Relaxed structures: MgZnIn4O8

The amount of F in MgZnIn4O8 was varied, by putting it in place of one O atom (next to 3 In and 1 Zn) in cells of 56 and 14 atoms. In each cell the atoms and the lattice relaxed.

F substituting for O (next to 3 In and 1 Zn) in MgZnIn4O8 (F-43m), 3.12% F, relaxed in r2SCAN (VASP):
{"group": "R3m", "cell": {"a": 12.698, "c": 15.558}, "sites": [["F", "3a", 0, 0, 0.3742], ["In", "3a", 0, 0, 0.1229], ["In", "9b", 0.0011, 0.5005, 0.1245], ["In", "9b", 0.0865, 0.173, 0.2859], ["In", "9b", 0.1663, 0.0831, 0.958], ["In", "18c", 0.0003, 0.2505, 0.6261], ["Mg", "3a", 0, 0, 0.7513], ["Mg", "9b", 0.1677, 0.3353, 0.0817], ["O", "3a", 0, 0, 0.8812], ["O", "9b", 0.0798, 0.1596, 0.0395], ["O", "9b", 0.0875, 0.175, 0.5451], ["O", "9b", 0.1571, 0.0785, 0.2113], ["O", "9b", 0.1671, 0.3341, 0.703], ["O", "9b", 0.169, 0.338, 0.2123], ["O", "9b", 0.1747, 0.0873, 0.7064], ["O", "18c", 0.0086, 0.2511, 0.3715], ["O", "18c", 0.0868, 0.4117, 0.5434], ["Zn", "3a", 0, 0, 0.5206], ["Zn", "9b", 0.0016, 0.5008, 0.5001]]}

F substituting for O (next to 3 In and 1 Zn) in MgZnIn4O8 (F-43m), 3.12% F, relaxed in PBEsol (Quantum ESPRESSO):
{"group": "R3m", "cell": {"a": 12.662, "c": 15.515}, "sites": [["F", "3a", 0, 0, 0.3747], ["In", "3a", 0, 0, 0.1228], ["In", "9b", 0.0011, 0.5006, 0.1245], ["In", "9b", 0.0865, 0.173, 0.2858], ["In", "9b", 0.1663, 0.0831, 0.958], ["In", "18c", 0.0003, 0.2505, 0.6262], ["Mg", "3a", 0, 0, 0.7513], ["Mg", "9b", 0.1676, 0.3352, 0.0816], ["O", "3a", 0, 0, 0.8816], ["O", "9b", 0.0795, 0.159, 0.0394], ["O", "9b", 0.0875, 0.1751, 0.5451], ["O", "9b", 0.1572, 0.0786, 0.2112], ["O", "9b", 0.167, 0.3341, 0.7031], ["O", "9b", 0.169, 0.338, 0.2126], ["O", "9b", 0.1752, 0.0876, 0.7063], ["O", "18c", 0.0092, 0.2513, 0.3713], ["O", "18c", 0.0868, 0.4117, 0.5434], ["Zn", "3a", 0, 0, 0.5208], ["Zn", "9b", 0.0017, 0.5009, 0.5002]]}

F substituting for O (next to 3 In and 1 Zn) in MgZnIn4O8 (F-43m), 12.5% F, relaxed in r2SCAN (VASP):
14
Lattice="0 4.5262 4.5262 4.5425 -0.0163 4.5425 4.5262 4.5262 0" pbc="T T T"
O 1.207 1.194 1.207
O 3.332 3.319 1.207
O 1.207 3.319 3.332
F 3.449 1.077 3.449
In 3.38 3.462 3.38
O 5.582 3.47 3.439
O 3.409 5.643 3.409
In 5.591 5.673 3.38
Zn 4.693 8.885 4.693
In 5.647 3.406 5.647
O 3.439 3.47 5.582
O 5.582 5.613 5.582
In 3.38 5.673 5.591
Mg 6.774 6.804 6.774

F substituting for O (next to 3 In and 1 Zn) in MgZnIn4O8 (F-43m), 12.5% F, relaxed in PBEsol (Quantum ESPRESSO):
14
Lattice="0 4.5138 4.5138 4.5304 -0.0166 4.5304 4.5138 4.5138 0" pbc="T T T"
O 1.205 1.191 1.205
O 3.323 3.309 1.205
O 1.205 3.309 3.323
F 3.443 1.071 3.443
In 3.37 3.453 3.37
O 5.562 3.466 3.434
O 3.403 5.625 3.403
In 5.575 5.658 3.37
Zn 4.684 8.858 4.684
In 5.631 3.397 5.631
O 3.434 3.466 5.562
O 5.562 5.593 5.562
In 3.37 5.658 5.575
Mg 6.753 6.788 6.753
